Relaxed structures from a DFT study of interstitial As in WS2 (P63/mmc)

They can include metastable forms and reference structures, such as a clean host or a free molecule. Learned potentials proposed many of the starting structures, and made any amorphous part.

A periodic cell (AsS36W18, charge -3), relaxed in r2SCAN+rVV10:
55
Lattice="9.5115 0 0 4.7557 8.2372 0 0 0 12.4942" pbc="T T T"
S 1.59 0.919 1.735
S 4.758 0.942 1.718
S 7.925 0.91 1.739
S 9.516 3.647 1.713
S 3.194 3.662 1.724
S 6.328 3.655 1.732
S 4.748 6.433 1.727
S 7.915 6.419 1.71
S 11.112 6.421 1.719
W 3.168 1.835 3.324
W 6.336 1.84 3.332
W 9.511 1.826 3.31
W 4.764 4.574 3.334
W 7.919 4.569 3.267
W 11.104 4.561 3.266
W 6.331 7.323 3.307
W 9.502 7.345 3.261
W 12.69 7.326 3.316
S 9.515 3.683 4.833
S 7.947 6.402 4.824
S 11.069 6.398 4.827
S 1.587 0.916 4.871
S 4.753 0.915 4.859
S 7.927 0.923 4.873
S 3.167 3.672 4.856
S 6.359 3.672 4.86
S 4.758 6.412 4.875
S 9.509 1.825 7.615
S 7.908 4.566 7.628
S 11.1 4.566 7.631
S 6.339 7.314 7.615
S 9.514 7.321 7.629
S 12.68 7.321 7.615
S 3.197 1.839 7.661
S 6.32 1.834 7.663
S 4.752 4.554 7.654
W 1.578 0.909 9.173
W 4.765 0.891 9.226
W 7.934 0.912 9.18
W 3.163 3.677 9.221
W 6.348 3.668 9.221
W 9.504 3.666 9.155
W 4.755 6.41 9.177
W 7.93 6.399 9.157
W 11.101 6.403 9.162
S 6.341 7.326 10.749
S 3.155 1.817 10.768
S 6.351 1.818 10.777
S 9.518 1.813 10.751
S 4.751 4.589 10.775
S 7.938 4.583 10.756
S 11.074 4.577 10.764
S 9.51 7.294 10.77
S 12.679 7.319 10.758
As 14.262 8.231 12.492

A periodic cell (AsS36W18, charge -1), relaxed in r2SCAN+rVV10:
55
Lattice="9.5115 0 0 4.7557 8.2372 0 0 0 12.4942" pbc="T T T"
S 9.512 3.671 1.348
S 1.616 0.894 1.391
S 4.752 0.903 1.439
S 7.896 0.889 1.391
S 3.203 3.638 1.409
S 6.312 3.632 1.409
S 4.757 6.384 1.426
S 7.93 6.43 1.395
S 11.091 6.428 1.395
W 9.507 1.802 2.889
W 7.892 4.592 2.904
W 11.124 4.588 2.906
W 3.163 1.818 2.984
W 6.339 1.812 2.983
W 4.756 4.555 2.987
W 6.346 7.307 2.961
W 9.507 7.307 2.985
W 12.674 7.302 2.962
S 9.51 3.707 4.313
S 1.557 0.901 4.494
S 7.952 0.896 4.493
S 3.151 3.661 4.539
S 6.366 3.655 4.537
S 4.758 6.401 4.537
S 7.918 6.388 4.528
S 11.103 6.385 4.529
S 4.755 0.903 4.554
S 9.508 2.608 6.29
S 3.158 1.796 8.014
S 6.346 1.788 8.012
S 4.755 4.548 8.001
S 6.357 7.29 8.022
S 9.504 7.283 8.028
S 12.663 7.297 8.02
S 7.958 4.551 8.063
S 11.06 4.554 8.064
As 9.514 1.772 8.173
W 1.668 0.839 9.644
W 7.851 0.846 9.644
W 4.754 0.904 9.571
W 3.174 3.641 9.572
W 6.343 3.632 9.571
W 4.756 6.385 9.564
W 7.912 6.374 9.6
W 11.109 6.382 9.597
W 9.513 3.714 9.699
S 4.757 4.553 11.111
S 9.507 7.304 11.13
S 3.209 1.83 11.154
S 6.297 1.822 11.154
S 9.511 1.777 11.152
S 7.862 4.567 11.18
S 11.154 4.575 11.18
S 6.329 7.249 11.161
S 12.69 7.254 11.162

A periodic cell (AsS36W18, charge +1), relaxed in r2SCAN+rVV10:
55
Lattice="9.5115 0 0 4.7557 8.2372 0 0 0 12.4942" pbc="T T T"
As 2.694 2.174 0.148
S 7.925 0.909 1.721
S 6.357 3.654 1.718
S 9.522 3.661 1.718
S 4.775 6.398 1.722
S 7.947 6.397 1.717
S 11.093 6.406 1.724
S 1.553 0.872 1.785
S 4.769 0.899 1.772
S 3.189 3.728 1.829
W 3.187 1.816 3.34
W 6.346 1.819 3.293
W 9.493 1.841 3.295
W 4.803 4.584 3.309
W 7.939 4.563 3.277
W 11.069 4.587 3.315
W 6.359 7.279 3.3
W 9.523 7.313 3.305
W 12.688 7.304 3.274
S 1.574 0.898 4.847
S 7.931 0.894 4.839
S 4.778 0.906 4.872
S 3.186 3.679 4.857
S 6.372 3.651 4.852
S 9.508 3.653 4.857
S 4.766 6.409 4.854
S 7.943 6.384 4.851
S 11.108 6.416 4.854
S 3.182 1.82 7.617
S 9.481 1.837 7.647
S 11.077 4.588 7.648
S 6.379 1.847 7.653
S 4.798 4.591 7.657
S 7.938 4.573 7.697
S 6.342 7.275 7.653
S 9.522 7.278 7.651
S 12.69 7.313 7.685
W 1.542 0.883 9.147
W 4.821 0.877 9.162
W 7.931 0.917 9.232
W 3.18 3.713 9.156
W 6.354 3.658 9.244
W 9.533 3.652 9.239
W 4.772 6.399 9.241
W 7.941 6.411 9.241
W 11.099 6.401 9.23
S 3.177 1.809 10.506
S 6.334 1.814 10.79
S 9.523 1.806 10.774
S 4.751 4.56 10.79
S 7.943 4.57 10.805
S 11.121 4.57 10.783
S 6.346 7.331 10.787
S 9.526 7.327 10.791
S 12.686 7.313 10.798

A periodic cell (AsS36W18, charge +1, atomic moments summing to 1.5 μB), relaxed in r2SCAN+rVV10:
55
Lattice="9.5115 0 0 4.7557 8.2372 0 0 0 12.4942" pbc="T T T"
S 4.751 0.928 1.682
S 7.922 0.936 1.7
S 1.635 0.953 1.742
S 3.177 3.656 1.679
S 6.332 3.659 1.663
S 9.51 3.658 1.669
S 4.764 6.413 1.689
S 7.921 6.41 1.666
S 11.091 6.406 1.663
W 4.757 4.559 3.244
W 7.914 4.57 3.221
W 11.092 4.571 3.225
W 9.503 7.319 3.225
W 12.666 7.319 3.236
W 3.196 1.849 3.281
W 6.322 1.846 3.251
W 9.515 1.84 3.261
W 6.352 7.326 3.254
S 1.595 0.922 4.818
S 4.77 0.901 4.813
S 7.919 0.917 4.796
S 3.169 3.686 4.812
S 6.337 3.666 4.8
S 9.505 3.677 4.792
S 4.752 6.407 4.789
S 7.933 6.397 4.79
S 11.085 6.402 4.785
S 3.181 1.835 7.703
S 6.334 1.84 7.698
S 9.514 1.83 7.699
S 4.761 4.56 7.696
S 7.93 4.571 7.687
S 11.098 4.551 7.676
S 6.348 7.32 7.691
S 9.497 7.335 7.675
S 12.671 7.315 7.669
W 7.915 0.911 9.234
W 9.509 3.678 9.244
W 4.751 6.397 9.227
W 7.944 6.391 9.237
W 11.07 6.388 9.207
W 1.6 0.918 9.251
W 4.763 0.918 9.262
W 3.175 3.666 9.262
W 6.353 3.667 9.266
S 12.632 7.284 10.746
S 3.175 1.831 10.825
S 6.345 1.827 10.821
S 9.502 1.824 10.799
S 4.757 4.579 10.819
S 7.935 4.578 10.825
S 11.09 4.582 10.809
S 6.343 7.301 10.788
S 9.516 7.309 10.806
As 0.003 0.003 12.489

A periodic cell (AsS36W18, charge +3), relaxed in r2SCAN+rVV10:
55
Lattice="9.5115 0 0 4.7557 8.2372 0 0 0 12.4942" pbc="T T T"
S 4.759 0.92 1.63
S 3.175 3.67 1.631
S 6.344 3.671 1.621
S 9.515 3.677 1.634
S 7.935 6.409 1.633
S 11.094 6.408 1.636
S 1.582 0.922 1.659
S 7.93 0.925 1.655
S 4.758 6.404 1.654
W 3.19 1.844 3.187
W 6.316 1.848 3.185
W 9.506 1.849 3.207
W 4.756 4.55 3.195
W 7.918 4.575 3.191
W 11.098 4.574 3.193
W 6.35 7.313 3.206
W 9.507 7.326 3.192
W 12.665 7.314 3.207
S 1.601 0.928 4.744
S 7.915 0.927 4.746
S 4.758 6.398 4.75
S 4.76 0.929 4.755
S 3.181 3.661 4.761
S 6.34 3.662 4.76
S 9.513 3.676 4.756
S 7.934 6.408 4.755
S 11.094 6.409 4.757
S 3.174 1.829 7.731
S 6.333 1.83 7.731
S 9.509 1.838 7.737
S 4.754 4.563 7.732
S 7.929 4.575 7.727
S 11.084 4.574 7.727
S 6.351 7.309 7.742
S 9.507 7.308 7.733
S 12.666 7.309 7.745
W 1.601 0.924 9.281
W 4.76 0.912 9.296
W 7.916 0.926 9.282
W 3.169 3.664 9.295
W 6.349 3.663 9.295
W 9.51 3.684 9.294
W 4.762 6.388 9.282
W 7.95 6.39 9.302
W 11.075 6.391 9.301
S 9.512 1.831 10.836
S 6.341 7.317 10.832
S 12.681 7.318 10.826
S 3.174 1.83 10.85
S 6.332 1.83 10.854
S 4.753 4.559 10.853
S 7.922 4.566 10.866
S 11.091 4.566 10.857
S 9.508 7.317 10.857
As 14.257 8.228 12.493

A periodic cell (AsS36W18, charge -2, atomic moments summing to 0.7 μB), relaxed in r2SCAN+rVV10:
55
Lattice="9.5115 0 0 4.7557 8.2372 0 0 0 12.4942" pbc="T T T"
S 4.755 0.941 1.719
S 7.932 0.914 1.732
S 9.513 3.649 1.71
S 3.187 3.659 1.721
S 6.325 3.653 1.722
S 4.753 6.426 1.728
S 7.915 6.417 1.706
S 11.102 6.415 1.708
S 1.608 0.934 1.755
W 3.176 1.841 3.329
W 6.337 1.836 3.318
W 9.522 1.828 3.306
W 4.757 4.57 3.319
W 7.915 4.569 3.259
W 11.097 4.564 3.263
W 6.342 7.334 3.301
W 9.5 7.336 3.26
W 12.68 7.324 3.295
S 6.348 3.667 4.846
S 9.51 3.683 4.829
S 7.942 6.399 4.822
S 11.071 6.398 4.822
S 1.592 0.918 4.873
S 4.761 0.908 4.855
S 7.93 0.919 4.856
S 3.162 3.68 4.854
S 4.758 6.414 4.854
S 9.509 1.823 7.634
S 7.918 4.571 7.642
S 11.105 4.557 7.633
S 6.336 7.319 7.632
S 9.506 7.329 7.632
S 12.675 7.319 7.614
S 3.196 1.839 7.666
S 6.325 1.837 7.666
S 4.757 4.554 7.659
W 1.587 0.913 9.194
W 4.767 0.901 9.227
W 7.924 0.903 9.187
W 3.169 3.673 9.224
W 6.352 3.668 9.229
W 9.51 3.667 9.17
W 4.744 6.409 9.181
W 7.93 6.401 9.17
W 11.091 6.396 9.157
S 12.66 7.304 10.734
S 3.165 1.822 10.779
S 6.352 1.82 10.782
S 9.514 1.814 10.757
S 4.754 4.588 10.778
S 7.942 4.584 10.766
S 11.08 4.579 10.766
S 6.335 7.323 10.756
S 9.512 7.296 10.769
As 14.264 8.233 12.492

A periodic cell (AsS36W18, atomic moments summing to 0.7 μB), relaxed in r2SCAN+rVV10:
55
Lattice="9.5115 0 0 4.7557 8.2372 0 0 0 12.4942" pbc="T T T"
As 3.215 2.643 0.018
S 7.923 0.89 1.724
S 9.533 3.648 1.74
S 6.324 3.654 1.741
S 4.768 6.377 1.748
S 7.929 6.388 1.74
S 11.084 6.384 1.746
S 1.603 0.894 1.765
S 4.73 0.897 1.759
S 3.171 3.733 1.983
W 6.328 1.811 3.288
W 9.51 1.805 3.29
W 7.927 4.541 3.293
W 6.334 7.299 3.312
W 9.517 7.303 3.313
W 12.679 7.291 3.292
W 3.164 1.791 3.376
W 4.805 4.59 3.381
W 11.044 4.593 3.375
S 7.921 0.891 4.834
S 1.56 0.884 4.879
S 4.78 0.888 4.878
S 6.378 3.621 4.875
S 9.482 3.616 4.874
S 3.17 3.666 4.917
S 4.758 6.427 4.887
S 7.93 6.376 4.851
S 11.093 6.427 4.884
S 3.167 1.797 7.59
S 6.376 1.849 7.635
S 9.472 1.84 7.638
S 4.785 4.583 7.633
S 11.064 4.576 7.633
S 6.334 7.269 7.63
S 9.514 7.262 7.628
S 7.929 4.57 7.683
S 12.676 7.319 7.669
W 1.533 0.871 9.132
W 4.814 0.865 9.124
W 3.173 3.681 9.128
W 7.925 0.919 9.222
W 9.523 3.649 9.228
W 6.339 3.655 9.226
W 4.761 6.398 9.209
W 7.927 6.408 9.223
W 11.089 6.39 9.208
S 3.177 1.746 10.501
S 6.314 1.81 10.769
S 9.528 1.807 10.774
S 4.728 4.559 10.755
S 7.927 4.57 10.791
S 11.125 4.553 10.761
S 6.329 7.325 10.77
S 9.521 7.321 10.766
S 12.676 7.309 10.778

A periodic cell (AsS36W18, charge +2, atomic moments summing to 0.7 μB), relaxed in r2SCAN+rVV10:
55
Lattice="9.5115 0 0 4.7557 8.2372 0 0 0 12.4942" pbc="T T T"
S 1.582 0.933 1.71
S 4.762 0.921 1.663
S 7.907 0.952 1.718
S 3.179 3.66 1.653
S 6.345 3.661 1.652
S 9.513 3.66 1.66
S 4.757 6.419 1.678
S 7.93 6.406 1.653
S 11.103 6.41 1.653
W 3.189 1.841 3.228
W 6.315 1.85 3.243
W 4.76 4.555 3.219
W 7.923 4.574 3.216
W 11.1 4.572 3.211
W 6.353 7.315 3.239
W 9.511 7.317 3.212
W 12.666 7.325 3.238
W 9.504 1.847 3.261
S 1.601 0.92 4.79
S 4.751 0.909 4.79
S 7.913 0.923 4.801
S 3.178 3.666 4.782
S 6.339 3.674 4.793
S 9.518 3.682 4.787
S 4.758 6.399 4.777
S 7.939 6.402 4.781
S 11.093 6.4 4.778
S 3.174 1.837 7.71
S 6.327 1.835 7.707
S 9.509 1.838 7.711
S 4.749 4.555 7.7
S 7.928 4.564 7.695
S 11.089 4.571 7.705
S 6.354 7.314 7.687
S 9.516 7.328 7.698
S 12.665 7.317 7.697
W 1.6 0.912 9.25
W 7.914 0.923 9.249
W 4.764 6.39 9.226
W 7.952 6.387 9.245
W 4.756 0.92 9.275
W 3.167 3.665 9.277
W 6.344 3.663 9.272
W 9.506 3.682 9.268
W 11.077 6.396 9.26
S 3.164 1.827 10.835
S 6.337 1.831 10.834
S 9.51 1.819 10.81
S 4.753 4.577 10.827
S 7.921 4.576 10.836
S 11.087 4.577 10.834
S 6.36 7.286 10.771
S 9.504 7.316 10.825
S 12.686 7.304 10.777
As 14.262 8.235 12.491

A periodic cell (AsS36W18, charge +1, atomic moments summing to 1.4 μB), relaxed in r2SCAN+rVV10:
55
Lattice="9.5115 0 0 4.7557 8.2372 0 0 0 12.4942" pbc="T T T"
As 1.807 2.865 0.065
S 4.802 0.893 1.715
S 7.989 0.898 1.712
S 6.406 3.647 1.714
S 4.824 6.393 1.712
S 7.979 6.386 1.728
S 11.148 6.376 1.714
S 1.632 0.859 1.771
S 3.192 3.613 1.789
S 9.527 3.652 1.779
W 3.22 1.77 3.319
W 6.388 1.808 3.265
W 9.552 1.8 3.308
W 4.822 4.563 3.272
W 7.952 4.565 3.313
W 11.118 4.568 3.322
W 6.391 7.274 3.312
W 9.567 7.298 3.276
W 12.733 7.292 3.264
S 4.833 0.887 4.845
S 7.964 0.884 4.833
S 3.233 3.644 4.838
S 6.376 3.635 4.842
S 4.797 6.375 4.842
S 11.158 6.407 4.845
S 1.629 0.878 4.868
S 9.544 3.64 4.868
S 7.992 6.394 4.86
S 3.185 1.822 7.677
S 6.378 1.843 7.698
S 9.523 1.834 7.714
S 4.783 4.59 7.703
S 7.922 4.579 7.712
S 11.1 4.588 7.676
S 6.343 7.314 7.714
S 9.5 7.313 7.67
S 12.715 7.343 7.698
W 4.798 0.9 9.215
W 3.195 3.674 9.22
W 11.106 6.449 9.212
W 1.609 0.914 9.252
W 7.942 0.923 9.271
W 6.352 3.667 9.278
W 9.522 3.681 9.251
W 4.767 6.413 9.28
W 7.937 6.412 9.27
S 3.237 1.812 10.744
S 11.114 4.638 10.745
S 6.343 1.822 10.822
S 9.54 1.847 10.823
S 4.746 4.568 10.831
S 7.936 4.579 10.835
S 6.351 7.325 10.836
S 9.528 7.327 10.808
S 12.676 7.324 10.823

A periodic cell (AsS36W18, charge +1, atomic moments summing to 1.3 μB), relaxed in r2SCAN+rVV10:
55
Lattice="9.5115 0 0 4.7557 8.2372 0 0 0 12.4942" pbc="T T T"
S 4.702 0.929 1.349
S 6.301 3.693 1.35
S 1.536 0.923 1.355
S 7.896 0.932 1.356
S 3.117 3.689 1.351
S 9.487 3.686 1.356
S 4.718 6.433 1.355
S 7.872 6.429 1.352
S 11.059 6.415 1.353
W 6.293 1.847 2.885
W 3.1 1.86 2.897
W 9.482 1.86 2.908
W 4.693 4.608 2.898
W 7.902 4.604 2.899
W 11.056 4.594 2.93
W 6.292 7.337 2.929
W 9.465 7.311 2.897
W 12.639 7.319 2.906
S 4.65 0.897 4.397
S 7.931 0.907 4.419
S 6.298 3.756 4.405
S 1.543 0.94 4.483
S 3.131 3.681 4.486
S 9.473 3.686 4.489
S 4.707 6.424 4.487
S 7.889 6.423 4.481
S 11.054 6.427 4.487
As 6.239 1.87 6.13
S 3.179 1.803 7.946
S 9.481 1.806 7.942
S 4.763 4.552 7.943
S 7.894 4.552 7.943
S 11.088 4.567 7.923
S 6.325 7.306 7.923
S 9.498 7.334 7.944
S 12.672 7.329 7.94
S 6.342 1.816 8.275
W 1.576 0.911 9.488
W 3.168 3.647 9.489
W 9.503 3.651 9.486
W 4.737 6.391 9.489
W 7.924 6.394 9.487
W 11.088 6.408 9.489
W 4.692 0.873 9.59
W 7.985 0.867 9.59
W 6.333 3.724 9.59
S 11.087 4.566 11.03
S 6.327 7.307 11.034
S 3.117 1.833 11.08
S 6.334 1.818 11.122
S 9.544 1.84 11.081
S 4.705 4.588 11.082
S 7.956 4.59 11.08
S 9.492 7.267 11.08
S 12.675 7.263 11.083

A periodic cell (AsS36W18, atomic moments summing to 0.7 μB), relaxed in r2SCAN+rVV10:
55
Lattice="9.5115 0 0 4.7557 8.2372 0 0 0 12.4942" pbc="T T T"
S 4.728 0.925 1.681
S 7.905 0.938 1.707
S 3.15 3.64 1.673
S 9.476 3.64 1.701
S 6.318 3.665 1.675
S 4.751 6.43 1.68
S 7.89 6.398 1.688
S 11.07 6.405 1.659
S 1.64 0.857 1.933
W 6.306 1.825 3.248
W 4.72 4.585 3.228
W 7.908 4.577 3.248
W 11.069 4.561 3.223
W 9.48 7.318 3.228
W 12.652 7.323 3.226
W 9.469 1.834 3.319
W 3.199 1.853 3.314
W 6.325 7.25 3.329
S 4.762 0.892 4.819
S 7.876 0.9 4.815
S 3.151 3.699 4.808
S 6.307 3.668 4.784
S 9.495 3.686 4.815
S 4.691 6.39 4.815
S 7.943 6.38 4.825
S 11.069 6.401 4.767
S 1.585 0.905 4.86
S 3.186 1.843 7.623
S 9.479 1.837 7.574
S 6.285 1.851 7.613
S 7.877 4.595 7.617
S 11.121 4.585 7.626
S 6.324 7.289 7.623
S 12.662 7.268 7.622
S 4.746 4.578 7.672
S 9.505 7.31 7.657
W 1.598 0.904 9.115
W 7.852 0.882 9.102
W 9.491 3.725 9.117
W 4.749 0.917 9.195
W 3.163 3.656 9.214
W 6.336 3.659 9.21
W 4.746 6.418 9.214
W 7.908 6.399 9.193
W 11.094 6.392 9.21
S 9.418 1.858 10.483
S 3.149 1.808 10.737
S 6.34 7.342 10.742
S 6.337 1.811 10.751
S 4.747 4.574 10.779
S 7.925 4.575 10.755
S 11.066 4.55 10.762
S 9.496 7.314 10.765
S 12.664 7.343 10.755
As 10.188 1.333 12.47

A periodic cell (AsS36W18, atomic moments summing to 0.7 μB), relaxed in r2SCAN+rVV10:
55
Lattice="9.5115 0 0 4.7557 8.2372 0 0 0 12.4942" pbc="T T T"
As 3.209 2.323 0.029
S 7.938 0.93 1.714
S 6.345 3.683 1.722
S 9.541 3.679 1.724
S 4.782 6.423 1.731
S 7.942 6.427 1.731
S 11.097 6.425 1.732
S 1.589 0.907 1.776
S 4.776 0.905 1.771
S 3.184 3.781 1.895
W 3.177 1.842 3.34
W 6.349 1.845 3.284
W 9.516 1.841 3.287
W 4.804 4.617 3.342
W 7.939 4.582 3.279
W 11.073 4.622 3.34
W 6.345 7.327 3.311
W 9.532 7.33 3.311
W 12.691 7.329 3.28
S 7.934 0.926 4.831
S 7.942 6.407 4.846
S 1.582 0.927 4.863
S 4.784 0.931 4.861
S 3.185 3.702 4.881
S 6.38 3.667 4.852
S 9.506 3.663 4.853
S 4.764 6.447 4.866
S 11.113 6.448 4.865
S 3.162 1.849 7.607
S 6.375 1.888 7.658
S 9.458 1.879 7.659
S 4.79 4.63 7.656
S 7.922 4.609 7.714
S 11.047 4.626 7.655
S 6.327 7.303 7.657
S 9.506 7.299 7.655
S 12.669 7.353 7.705
W 1.519 0.911 9.14
W 4.813 0.906 9.137
W 3.166 3.751 9.135
W 7.919 0.958 9.25
W 4.758 6.434 9.244
W 11.076 6.428 9.243
W 6.334 3.694 9.254
W 9.516 3.686 9.253
W 7.92 6.45 9.252
S 3.166 1.831 10.475
S 6.303 1.846 10.793
S 9.527 1.843 10.795
S 4.72 4.593 10.787
S 7.921 4.607 10.818
S 11.117 4.589 10.792
S 12.668 7.347 10.807
S 6.326 7.376 10.795
S 9.507 7.371 10.794

A periodic cell (AsS76W38, charge -1), relaxed in r2SCAN+rVV10:
115
Lattice="-11.0967 -8.2372 0 -12.6819 5.4914 0 -6.341 0 -12.4942" pbc="T T T"
S -15.807 -7.353 -10.953
S -17.435 -4.535 -11.02
S -7.968 0.88 -10.952
S -20.67 -4.576 -10.916
S -14.206 -4.576 -10.921
S -9.537 -1.851 -10.851
S -19.045 -1.751 -10.915
S -15.833 -1.753 -10.912
S -19.024 3.637 -10.883
S -15.821 3.646 -10.851
S -23.787 -4.575 -10.827
S -25.332 -1.837 -10.848
S -22.207 -1.813 -10.835
S -12.673 -1.817 -10.84
S -23.765 0.918 -10.831
S -20.622 0.933 -10.837
S -17.433 0.943 -10.848
S -14.257 0.939 -10.829
S -11.127 0.91 -10.848
W -17.436 -6.417 -9.475
W -19.056 -3.622 -9.443
W -15.819 -3.623 -9.443
W -14.269 -6.403 -9.35
W -25.364 -3.655 -9.272
W -22.196 -3.654 -9.291
W -12.679 -3.655 -9.294
W -23.78 -0.905 -9.266
W -20.612 -0.899 -9.292
W -17.439 -0.905 -9.325
W -14.264 -0.899 -9.291
W -11.094 -0.91 -9.278
W -7.932 -0.92 -9.345
W -22.195 1.836 -9.265
W -19.025 1.835 -9.288
W -15.85 1.837 -9.272
W -12.68 1.839 -9.263
W -9.507 1.833 -9.348
W -17.43 4.572 -9.347
S -17.438 -4.518 -8.051
S -15.889 -7.307 -7.852
S -7.886 0.931 -7.851
S -20.558 -4.567 -7.79
S -14.316 -4.567 -7.792
S -19.014 -1.858 -7.784
S -15.862 -1.859 -7.784
S -19.021 3.689 -7.76
S -11.111 -4.564 -7.706
S -25.399 -1.808 -7.73
S -22.184 -1.828 -7.716
S -12.687 -1.828 -7.722
S -9.49 -1.804 -7.726
S -20.6 0.92 -7.711
S -17.442 0.904 -7.729
S -14.268 0.916 -7.705
S -11.059 0.934 -7.73
S -15.875 3.683 -7.728
S -12.672 3.676 -7.706
S -17.433 -5.649 -6.072
S -11.104 -6.421 -4.489
S -22.159 -3.682 -4.463
S -12.718 -3.676 -4.463
S -9.512 -3.661 -4.493
S -20.583 -0.937 -4.471
S -14.287 -0.939 -4.469
S -11.09 -0.914 -4.469
S -19.016 1.84 -4.465
S -15.86 1.823 -4.481
S -12.672 1.821 -4.486
S -14.277 4.575 -4.472
S -14.303 -6.417 -4.4
S -17.437 -0.945 -4.432
S -7.922 -0.891 -4.406
S -4.757 -0.895 -4.406
S -9.477 1.822 -4.397
S -18.971 -3.678 -4.339
S -15.906 -3.678 -4.34
As -6.341 1.8 -4.186
W -12.671 -7.323 -2.898
W -11.096 -4.584 -2.932
W -7.931 -4.584 -2.926
W -9.514 -1.853 -2.9
W -22.192 -1.832 -2.924
W -12.681 -1.831 -2.916
W -6.34 -1.848 -2.867
W -17.434 0.908 -2.906
W -14.266 0.91 -2.927
W -11.108 0.916 -2.894
W -15.848 3.636 -2.896
W -12.683 3.654 -2.925
W -20.611 -4.574 -2.842
W -14.266 -4.574 -2.845
W -19.034 -1.822 -2.847
W -15.839 -1.822 -2.848
W -17.438 -4.494 -2.669
W -8.019 0.853 -2.739
W -4.664 0.851 -2.741
S -11.08 -6.405 -1.365
S -9.52 -3.687 -1.365
S -11.106 -0.927 -1.352
S -15.839 1.806 -1.353
S -12.702 1.832 -1.36
S -14.253 4.56 -1.355
S -14.184 -6.393 -1.267
S -12.647 -3.65 -1.349
S -6.347 -3.694 -1.347
S -22.229 -3.648 -1.347
S -7.947 -1.016 -1.272
S -4.733 -1.016 -1.269
S -20.64 -0.895 -1.344
S -17.436 -0.891 -1.312
S -14.236 -0.892 -1.341
S -9.597 1.846 -1.26
S -19.102 -3.606 -1.221
S -15.775 -3.605 -1.223
S -6.342 1.79 -1.22

A periodic cell (AsS76W38, charge +1, atomic moments summing to 1.5 μB), relaxed in r2SCAN+rVV10:
115
Lattice="-11.0967 -8.2372 0 -12.6819 5.4914 0 -6.341 0 -12.4942" pbc="T T T"
S -23.78 -4.567 -10.886
S -20.608 -4.58 -10.865
S -17.427 -4.589 -10.855
S -14.249 -4.579 -10.863
S -25.361 -1.815 -10.864
S -22.19 -1.831 -10.901
S -19.015 -1.846 -10.902
S -15.84 -1.846 -10.9
S -12.666 -1.824 -10.897
S -9.494 -1.806 -10.879
S -23.766 0.923 -10.893
S -20.602 0.916 -10.907
S -17.431 0.914 -10.908
S -14.266 0.922 -10.903
S -11.087 0.933 -10.87
S -15.853 3.685 -10.875
S -15.806 -7.264 -10.783
S -7.953 0.975 -10.786
S -19.012 3.712 -10.837
W -14.217 -6.375 -9.251
W -25.356 -3.654 -9.315
W -19.018 -3.657 -9.314
W -15.838 -3.656 -9.312
W -22.191 -3.649 -9.324
W -12.664 -3.647 -9.325
W -23.758 -0.908 -9.327
W -20.6 -0.914 -9.347
W -17.428 -0.916 -9.349
W -14.261 -0.912 -9.344
W -11.092 -0.906 -9.323
W -7.94 -0.891 -9.275
W -22.177 1.84 -9.337
W -19.015 1.812 -9.336
W -15.854 1.834 -9.339
W -12.689 1.834 -9.329
W -9.545 1.861 -9.254
W -17.408 4.6 -9.272
W -17.428 -6.38 -9.243
S -11.073 -4.565 -7.773
S -22.174 -1.817 -7.773
S -19.012 -1.814 -7.78
S -15.845 -1.813 -7.777
S -12.68 -1.817 -7.772
S -9.522 -1.836 -7.752
S -20.597 0.91 -7.78
S -17.434 0.906 -7.781
S -14.275 0.912 -7.78
S -19.017 3.647 -7.756
S -12.677 3.66 -7.767
S -15.821 -7.303 -7.7
S -20.615 -4.535 -7.735
S -17.428 -4.535 -7.729
S -14.238 -4.531 -7.732
S -25.312 -1.831 -7.736
S -11.132 0.911 -7.741
S -7.942 0.933 -7.704
S -15.83 3.646 -7.749
S -22.178 -3.679 -4.791
S -18.988 -3.657 -4.753
S -4.808 -0.915 -4.759
S -15.882 1.785 -4.762
S -12.691 1.789 -4.765
S -9.504 1.789 -4.759
S -14.299 4.557 -4.795
S -17.443 -6.406 -4.728
S -14.29 -6.392 -4.745
S -11.102 -6.393 -4.739
S -15.844 -3.658 -4.714
S -12.686 -3.652 -4.713
S -9.522 -3.656 -4.715
S -20.598 -0.91 -4.742
S -17.44 -0.929 -4.722
S -14.275 -0.933 -4.718
S -11.107 -0.932 -4.714
S -7.946 -0.929 -4.722
S -19.047 1.819 -4.722
W -12.691 3.634 -3.251
W -12.712 -7.346 -3.222
W -20.574 -4.607 -3.241
W -17.43 -4.58 -3.166
W -14.266 -4.58 -3.156
W -11.104 -4.558 -3.158
W -7.942 -4.586 -3.158
W -22.179 -1.855 -3.219
W -19.028 -1.84 -3.171
W -15.858 -1.834 -3.15
W -6.362 -1.838 -3.167
W -17.456 0.901 -3.169
W -14.281 0.91 -3.182
W -11.102 0.911 -3.18
W -7.928 0.903 -3.17
W -4.764 0.908 -3.179
W -15.902 3.629 -3.243
W -12.692 -1.83 -3.145
W -9.519 -1.832 -3.147
S -11.108 -6.459 -1.657
S -22.167 -3.721 -1.708
S -14.314 4.518 -1.711
S -14.266 -6.431 -1.62
S -19.033 -3.679 -1.624
S -15.853 -3.668 -1.591
S -12.689 -3.66 -1.586
S -9.518 -3.662 -1.587
S -6.354 -3.669 -1.601
S -20.625 -0.94 -1.616
S -17.454 -0.922 -1.597
S -14.279 -0.9 -1.594
S -11.104 -0.9 -1.593
S -7.93 -0.915 -1.593
S -4.759 -0.931 -1.63
S -15.87 1.833 -1.631
S -12.692 1.843 -1.639
S -9.512 1.834 -1.629
S -6.34 1.821 -1.608
As -11.096 -8.236 -0.001
